Relaxed structures: Co3Pd

In Co3Pd, the spins of the Co atoms were started parallel, alternating in sign from one plane of Co to the next, or absent. Indices refer to the conventional cell of the ordered crystal (C2/m). On the cubic axes of the simpler crystal in which Co and Pd aren't told apart, (010) is of the type {110}. The atoms, the lattice and the sizes of the moments relaxed in each state.

Co3Pd (C2/m), spins ferromagnetic, relaxed in PBEsol:
{"group": "C2/m", "cell": {"a": 8.382, "b": 2.567, "c": 4.404, "beta": 101.18}, "sites": [["Co", "2b", 0, 0.5, 0], ["Co", "4i", 0.2439, 0, 0.2291], ["Pd", "2c", 0, 0, 0.5]]}

Co3Pd (C2/m), no spin, relaxed in PBEsol:
{"group": "C2/m", "cell": {"a": 8.246, "b": 2.527, "c": 4.36, "beta": 100.48}, "sites": [["Co", "2b", 0, 0.5, 0], ["Co", "4i", 0.2433, 0, 0.2296], ["Pd", "2c", 0, 0, 0.5]]}
